Relaxed structures: Y2Pd4Ga3Ge

One point defect at a time was put into Y2Pd4Ga3Ge: Pd-on-Ga antisite (5-fold site); Y-on-Pd antisite (site 1 of 3); Pd vacancy (site 2 of 3). The perfect cell has 30 atoms. Its lattice was held, and the atoms relaxed.

Y2Pd4Ga3Ge (P-4m2), relaxed in r2SCAN:
{"group": "P-4m2", "cell": {"a": 4.158, "c": 10.567}, "sites": [["Ga", "1c", 0.5, 0.5, 0.5], ["Ga", "2g", 0, 0.5, 0.1328], ["Ge", "1d", 0, 0, 0.5], ["Pd", "1a", 0, 0, 0], ["Pd", "1b", 0.5, 0.5, 0], ["Pd", "2g", 0, 0.5, 0.3642], ["Y", "2g", 0, 0.5, 0.7413]]}

Y2Pd4Ga3Ge (P-4m2), relaxed in PBEsol:
{"group": "P-4m2", "cell": {"a": 4.115, "c": 10.567}, "sites": [["Ga", "1c", 0.5, 0.5, 0.5], ["Ga", "2g", 0, 0.5, 0.1342], ["Ge", "1d", 0, 0, 0.5], ["Pd", "1a", 0, 0, 0], ["Pd", "1b", 0.5, 0.5, 0], ["Pd", "2g", 0, 0.5, 0.3638], ["Y", "2g", 0, 0.5, 0.7421]]}

A neutral Pd-on-Ga antisite (5-fold site) in Y2Pd4Ga3Ge (P-4m2), 30-atom cell, relaxed in r2SCAN:
30
Lattice="4.1585 4.1585 0 -4.1585 8.317 0 0 0 10.5674" pbc="T T T"
Pd -0.021 0.051 0.041
Pd 2.028 2.104 0.034
Pd 0.021 4.108 0.041
Pd 2.131 6.213 0.034
Pd -2.079 6.238 0.063
Pd 0 8.317 0.055
Ga -2.049 4.12 1.41
Ga 2.079 4.158 1.447
Ga -2.109 8.355 1.41
Y -0.03 6.254 2.621
Y 0.03 10.38 2.621
Y 0 2.079 2.776
Pd -2.042 8.294 3.845
Pd 2.042 8.34 3.845
Pd 2.079 4.158 3.878
Ge -0.025 4.331 5.244
Ge 0.025 12.303 5.244
Ga -2.079 6.238 5.312
Ga 1.885 6.258 5.258
Ge 0 8.317 5.34
Ga -1.885 10.376 5.258
Pd 0 2.079 6.209
Pd -0.076 6.278 6.87
Pd 0.076 10.356 6.87
Y -1.979 4.05 7.911
Y 2.079 4.158 7.875
Y -2.179 8.426 7.911
Pd 0 2.079 8.815
Ga 0.02 6.215 9.285
Ga -0.02 10.419 9.285

A neutral Pd-on-Ga antisite (5-fold site) in Y2Pd4Ga3Ge (P-4m2), 30-atom cell, relaxed in PBEsol:
30
Lattice="4.1153 4.1153 0 -4.1153 8.2305 0 0 0 10.5669" pbc="T T T"
Pd -0.018 0.05 0.035
Pd 2.008 2.08 0.028
Pd 0.018 4.065 0.035
Pd 2.107 6.151 0.028
Pd -2.058 6.173 0.063
Pd 0 8.231 0.055
Ga -2.028 4.077 1.423
Ga -2.088 8.269 1.423
Ga 2.058 4.115 1.459
Y -0.024 6.183 2.615
Y 0.024 10.278 2.615
Y 0 2.058 2.774
Pd -2.014 8.202 3.836
Pd 2.014 8.259 3.836
Pd 2.058 4.115 3.876
Ge -0.03 4.271 5.239
Ge 0.03 12.19 5.239
Ga -2.058 6.173 5.31
Ga 1.881 6.197 5.253
Ge 0 8.231 5.34
Ga -1.881 10.264 5.253
Pd 0 2.058 6.253
Pd -0.069 6.209 6.858
Pd 0.069 10.252 6.858
Y -1.955 4.006 7.926
Y 2.058 4.115 7.899
Y -2.16 8.34 7.926
Pd 0 2.058 8.824
Ga 0.015 6.154 9.26
Ga -0.015 10.307 9.26

A neutral Y-on-Pd antisite (site 1 of 3) in Y2Pd4Ga3Ge (P-4m2), 30-atom cell, relaxed in r2SCAN:
{"group": "C222", "cell": {"a": 5.881, "b": 17.643, "c": 10.567}, "sites": [["Ga", "2c", 0, 0.5, 0.5], ["Ga", "4h", 0, 0.1753, 0.5], ["Ga", "4k", 0.25, 0.25, 0.1215], ["Ga", "8l", 0.2194, 0.4118, 0.846], ["Ge", "2d", 0, 0, 0.5], ["Ge", "4h", 0, 0.3269, 0.5], ["Pd", "2b", 0, 0.5, 0], ["Pd", "4g", 0, 0.1606, 0], ["Pd", "4g", 0, 0.3384, 0], ["Pd", "4k", 0.25, 0.25, 0.3528], ["Pd", "8l", 0.2488, 0.0871, 0.6197], ["Y", "2a", 0, 0, 0], ["Y", "4k", 0.25, 0.25, 0.7572], ["Y", "8l", 0.2453, 0.0856, 0.2709]]}

A neutral Y-on-Pd antisite (site 1 of 3) in Y2Pd4Ga3Ge (P-4m2), 30-atom cell, relaxed in PBEsol:
{"group": "C222", "cell": {"a": 5.82, "b": 17.46, "c": 10.567}, "sites": [["Ga", "2c", 0, 0.5, 0.5], ["Ga", "4h", 0, 0.1746, 0.5], ["Ga", "4k", 0.25, 0.25, 0.1236], ["Ga", "8l", 0.2197, 0.4117, 0.8464], ["Ge", "2d", 0, 0, 0.5], ["Ge", "4h", 0, 0.3274, 0.5], ["Pd", "2b", 0, 0.5, 0], ["Pd", "4g", 0, 0.1609, 0], ["Pd", "4g", 0, 0.338, 0], ["Pd", "4k", 0.25, 0.25, 0.3532], ["Pd", "8l", 0.2485, 0.0867, 0.6215], ["Y", "2a", 0, 0, 0], ["Y", "4k", 0.25, 0.25, 0.7567], ["Y", "8l", 0.2453, 0.0853, 0.2702]]}

A neutral Pd vacancy (site 2 of 3) in Y2Pd4Ga3Ge (P-4m2), 30-atom cell, relaxed in r2SCAN:
{"group": "C222", "cell": {"a": 5.881, "b": 17.643, "c": 10.567}, "sites": [["Ga", "2c", 0, 0.5, 0.5], ["Ga", "4h", 0, 0.1585, 0.5], ["Ga", "4k", 0.25, 0.25, 0.1421], ["Ga", "8l", 0.222, 0.4201, 0.8855], ["Ge", "2d", 0, 0, 0.5], ["Ge", "4h", 0, 0.3402, 0.5], ["Pd", "2a", 0, 0, 0], ["Pd", "4g", 0, 0.1647, 0], ["Pd", "4g", 0, 0.3246, 0], ["Pd", "4k", 0.25, 0.25, 0.3771], ["Pd", "8l", 0.2448, 0.4207, 0.6504], ["Y", "4k", 0.25, 0.25, 0.7336], ["Y", "8l", 0.2384, 0.0846, 0.2494]]}

A neutral Pd vacancy (site 2 of 3) in Y2Pd4Ga3Ge (P-4m2), 30-atom cell, relaxed in PBEsol:
{"group": "C222", "cell": {"a": 5.82, "b": 17.46, "c": 10.567}, "sites": [["Ga", "2c", 0, 0.5, 0.5], ["Ga", "4h", 0, 0.1592, 0.5], ["Ga", "4k", 0.25, 0.25, 0.1425], ["Ga", "8l", 0.2128, 0.4228, 0.8862], ["Ge", "2d", 0, 0, 0.5], ["Ge", "4h", 0, 0.3398, 0.5], ["Pd", "2a", 0, 0, 0], ["Pd", "4g", 0, 0.1633, 0], ["Pd", "4g", 0, 0.3238, 0], ["Pd", "4k", 0.25, 0.25, 0.375], ["Pd", "8l", 0.2446, 0.4205, 0.6513], ["Y", "4k", 0.25, 0.25, 0.7367], ["Y", "8l", 0.235, 0.0848, 0.2494]]}
